Mn4HgO5 (I4/m)

Mn4HgO5 was modelled from Cd4HgO5 (I4/m) by replacing Cd by Mn.

The geometry is from PBEsol (VASP, 520 eV cutoff) under symmetry constraints. Values from the machine-learned potential SevenNet-0 follow a separate relaxation.

Computing times, on virtual CPUs of a shared AMD EPYC server
Method | k-points | One run
PBEsol (VASP) | 7×7×7 | not given
HSE06 (VASP) | 4×4×4 | not given
SevenNet-0 | n/a | under 1 s on 1 CPU
PBEsol+DMFT (w2dynamics) | 10×10×10 | 13 min on 8 CPUs
One run is the wall time to compute the 10-atom cell from scratch, at fixed geometry with those k-points, plus any analysis of its bands, orbitals and charges, which differs between methods. DMFT's k-points and times are for primitive cells, which can have fewer atoms, and one run covers its bands and all the iterations of its loop.

The formation energy's elemental references include antiferromagnetic fcc Mn. Optical values are for the mean permittivity over polarisations, from direct transitions, broadened by 0.1 eV or more, and lack excitons, local fields and phonons. They have a k-mesh of their own (10×10×10), which can leave them a few per cent off. Free electrons have Gaussian fillings of 0.2 eV here, and an assumed damping of 0.1 eV. In tests on known metals, the reflectance of orange or red light was typically 5 points off, but up to 30 in coloured ones such as copper and gold. Where d or f shells are partly filled, semilocal DFT can put their empty levels several eV too low, or make an insulator a metal, and the spectrum is then far off. In tests on known crystals, the index and extinction at 193 nm were typically 0.1 off, and at times 0.6. The density of states is a broadened average over interpolated bands, and can be 20% or more from the value at the Fermi level itself. The spins were started parallel, and another order may lie lower.

data_Mn4HgO5
_symmetry_space_group_name_H-M 'I4/m'
_symmetry_Int_Tables_number 87
_cell_length_a 7.371
_cell_length_b 7.371
_cell_length_c 4.303
_cell_angle_alpha 90
_cell_angle_beta 90
_cell_angle_gamma 90
loop_
_atom_site_label
_atom_site_fract_x
_atom_site_fract_y
_atom_site_fract_z
O1 0 0 0.5
O2 0.3438 0.141 0
Mn1 0.2013 0.3883 0
Hg1 0 0 0

Property | Method and value
Formation energy (eV/atom) | PBEsol gives −1.036
Spin moment per atom (μB) | PBEsol gives 1.91
Volume per atom (Å³) | PBEsol gives 11.69, SevenNet-0 gives 12.30
Reflectance at 589 nm (%) | PBEsol gives 19.9
Refractive index at 589 nm | PBEsol gives 2.14
Extinction coefficient at 193 nm | PBEsol gives 1.37
Bulk modulus (GPa) | SevenNet-0 gives 125
Density of states at E_F (states/eV per atom) | PBEsol gives 0.37

It has no band gap in PBEsol, and the states at the Fermi level are mainly Mn d and O p. Dynamical mean-field theory (PBEsol+DMFT in w2dynamics; U = 6.8 eV and J = 0.76 eV on Mn d; a static U of 8 eV on O p) describes the paramagnet at 600 K. Such results depend on U and J, and some true Mott insulators stay metals. The paramagnet is a semimetal, or has a gap too narrow to survive at this temperature. It has unscreened d moments of up to 4.8 μB.

At 0 K, SevenNet-0 finds no imaginary vibration in a supercell of 80 atoms.